Relaxed structures: CuCoCl3I

In CuCoCl3I, a fraction x of the I atoms was replaced by Br. Every composition used one cell of 12 atoms with 2 of these sites, and the atoms and the lattice relaxed.

CuCoCl3Br (P1), spin-polarized, relaxed in PBEsol (doubtful):
12
Lattice="2.79 -2.5876 -4.9738 2.724 -3.0057 4.8557 -5.5354 -5.5735 -0.1118" pbc="T T T"
Cl -1.32 -6.914 -3.891
Cl 1.328 -3.815 -3.836
Br -1.368 -9.618 -1.504
Cl 1.214 -6.939 -1.412
Br -1.357 -4.034 -1.389
Cl 1.224 -1.355 -1.297
Cu -0.027 -11.141 -0.253
Cu -0.016 -5.558 -0.138
Cl -1.472 -6.811 1.023
Cl 1.415 -4.337 1.079
Co -2.794 -5.603 2.263
Co 2.731 -5.613 2.26
